Relaxed structures: MgHfO3

In MgHfO3, every Hf atom was replaced by Ti, Zr or Sn. Each began in the structure of MgHfO3, and the atoms and the lattice relaxed within its symmetry.

MgTiO3 (P4mm), unstable to distortion according to a learned potential, relaxed in LDA (VASP):
{"group": "P4mm", "cell": {"a": 3.667, "c": 4.359}, "sites": [["Mg", "1b", 0.5, 0.5, 0.7768], ["O", "1a", 0, 0, 0.5086], ["O", "2c", 0, 0.5, 0.9809], ["Ti", "1a", 0, 0, 0.1129]]}

MgZrO3 (P4mm), unstable to distortion according to a learned potential, relaxed in LDA (VASP) (doubtful):
{"group": "P4mm", "cell": {"a": 3.923, "c": 4.383}, "sites": [["Mg", "1b", 0.5, 0.5, 0.7903], ["O", "1a", 0, 0, 0.5355], ["O", "2c", 0, 0.5, 0.9672], ["Zr", "1a", 0, 0, 0.0999]]}

MgTiO3 (P4mm), held on the lattice of MgHfO3, relaxed in LDA (VASP):
{"group": "P4mm", "cell": {"a": 3.93, "c": 4.244}, "sites": [["Mg", "1b", 0.5, 0.5, 0.835], ["O", "1a", 0, 0, 0.4841], ["O", "2c", 0, 0.5, 0.9783], ["Ti", "1a", 0, 0, 0.0843]]}
